Magnetic moments of Li20ErGd2As6 (Fm-3m)

The starting structure is that of Er3Pd20P6 (Fm-3m), with the Er on one of its sites replaced by Gd, Pd replaced by Li, and P replaced by As.

Method
VASP relaxed the atoms and the lattice in PBE+U, with PBE PAW potentials (Li_sv, As, Gd, Er_3), a 520 eV cutoff, Gaussian smearing of 0.1 eV, U = 6 eV on Gd f and 4×4×4 k-points along the computed cell's own vectors. The spins are collinear and spin–orbit coupling is left out, so no moment has an orbital part. An atom's moment is the part within a sphere round it, so the atoms' moments needn't add up to the cell's. In a test, a search of spin orders like the one below ended with antiparallel spins for three in four known antiferromagnets, and with parallel ones for seven in eight ferromagnets.

Computing times, on virtual CPUs of a shared Intel Xeon server
Method | k-points | Work | Runs | Total CPU time
PBE+U (VASP) | 4×4×4 | 1 cell of 29 atoms, relaxed | 5 | 8.2 h
A total includes any relaxation, mostly from another method's geometry, and further runs for band edges, spin states, other properties or references, whose cells and meshes can differ.

A machine-learned potential finds that the relaxed structure, once disturbed, distorts and gains about 106 meV per atom or more. The 4f electrons of Er are frozen in the core, as in Er³⁺, so no computed moment includes theirs. By Hund's rules the free ion has 9 μB, from spin and orbit together, and a crystal's field can lower that. The PBE+U formation energy is against the pure elements, each relaxed by the same method, and has no fitted corrections. In a test on known compounds, such values lay typically 0.05 eV per atom from measured enthalpies, and over 0.18 in one case of ten. It doesn't show whether the crystal is stable against other compounds.

Results
Property | Method and value
Net spin moment of the 29-atom cell, without the 4f electrons of Er | PBE+U gives 0.00 μB
Formation energy | PBE+U gives −0.410 eV/atom
Volume | PBE+U gives 18.61 Å³ per atom

In PBE+U the state given has antiparallel spins that cancel, and no gap or one of under 0.1 eV. Its spins started with sizes of 7 μB on Gd. The crystal was first relaxed from a start with parallel spins, and one other pattern of signs was then tried at that geometry. That lay 74 meV per atom of Gd below the first state, so it was relaxed in its turn and is the one given. The first had parallel spins, with a net moment of 20.06 μB for this cell. An order that wasn't tried may lie lower. The relaxation kept the symmetry of the atoms and their starting spins. Any distortions of under 0.02 Å were then averaged out.

Structure
The crystal is cubic (Fm-3m). Its 29-atom cell in extended XYZ format, in Å:
29
Lattice="0 6.4625 6.4625 6.4625 0 6.4625 6.4625 6.4625 0" pbc="T T T"
Li 0 2.292 2.292
Li 6.462 2.292 4.17
Li 4.17 6.462 2.292
Li 4.17 0 4.17
Li 2.292 4.17 6.462
Li 5.071 5.071 7.854
Li 7.854 5.07 7.854
Li 7.854 5.071 5.071
Li 2.292 6.462 4.17
Li 6.462 4.17 2.292
Li 0 4.17 4.17
Li 2.292 2.292 0
Li 5.071 7.854 5.071
Li 4.17 2.292 6.462
Li 5.07 5.07 5.07
Li 7.854 7.854 7.854
Li 7.854 7.854 5.07
Li 4.17 4.17 0
Li 5.07 7.854 7.854
Li 2.292 0 2.292
As 3.215 6.462 6.462
As 6.462 6.462 9.709
As 6.462 9.709 6.462
As 6.462 3.215 6.462
As 9.709 6.462 6.462
As 6.462 6.462 3.215
Gd 9.694 9.694 9.694
Gd 3.231 3.231 3.231
Er 0 0 0

Spin moments in μB, without the 4f electrons of Er, in the same order of atoms:
PBE+U: 0.00 0.00 0.00 0.00 0.00 0.01 −0.01 0.01 0.00 0.00 0.00 0.00 0.01 0.00 −0.01 0.01 −0.01 0.00 −0.01 0.00 0.00 0.00 0.00 0.00 0.00 0.00 7.39 −7.39 0.00